Trigonal VSn2S3Se3 from first principles

This crystal was derived from TiSn2S3Se3 (R3; itself made from SnS2 by substitution) by replacing Ti by V.

Method
We optimised the atoms and lattice with plane-wave r2SCAN+D3(BJ) in our DFT code, keeping the symmetry. For comparison we relaxed it with the hybrid HSE06+D3(BJ) (our DFT code) and rVV10 (our DFT code).

Computing times, on virtual CPUs of a shared AMD EPYC server
Method | k-points | One run
r2SCAN+D3(BJ) (our DFT code) | 6×6×6 | 2.2 min on 1 CPU
rVV10 (our DFT code) | 6×6×6 | 56 s on 1 CPU
r2SCAN (VASP) | 6×6×6 | not given
OFR2 (VASP) | 6×6×6 | not given
HSE06+D3(BJ) (our DFT code) | 6×6×6 | 2.6 min on 6 CPUs
PBEsol+DMFT (w2dynamics) | 6×6×6 | not given
One run is the wall time to compute the 9-atom cell from scratch, at fixed geometry with those k-points, plus any analysis of its bands, orbitals and charges, which differs between methods. DMFT's k-points and times are for primitive cells, which can have fewer atoms, and one run covers its bands and all the iterations of its loop.

The formation energy's elemental references include the S8 molecule. HSE06+D3(BJ) (our DFT code): In tests on layered crystals, this functional made a layer's own lattice about 1% too small, and put the layers about 3% too close. HSE06+D3(BJ) tends to make a metal's bands too wide and its moments too large, so a GGA is often nearer to measurement. The density of states is a broadened average over interpolated bands, and can be 20% or more from the value at the Fermi level itself.

Structure
The crystal is trigonal, R3 (No. 146, hexagonal axes), with a = 6.408 Å, c = 17.509 Å. Its sites are S 9b (0.3523, 0.3307, 0.0802); V 3a (0, 0, 0.6871); Se 9b (0.0372, 0.3684, 0.2496); Sn 3a (0, 0, 0.9940), 3a (0, 0, 0.3293).

Properties
Property | r2SCAN+D3(BJ) | HSE06+D3(BJ) | rVV10
Formation energy (eV/atom) | −0.589 | −0.557 | −0.503
Volume per atom (Å³) | 23.06 | 21.66 | 23.94
Density of states at E_F (states/eV per atom) | 0.28 | 0.22 | 0.31
Highest phonon at Γ (cm⁻¹) | 354 | n/a | 348

It has no band gap in r2SCAN+D3(BJ). It has none in HSE06+D3(BJ) either. Dynamical mean-field theory (PBEsol+DMFT in w2dynamics; U = 4.9 eV and J = 0.64 eV on V d; a static U of 3 eV on S p and 3 eV on Se p) describes the paramagnet at 600 K. Such results depend on U and J, and some true Mott insulators stay metals. The paramagnet is a Fermi liquid. It has a mass enhancement of 1.3 and no large unscreened d moment.

Stability
At 0 K, r2SCAN+D3(BJ) finds no imaginary vibration at the zone centre.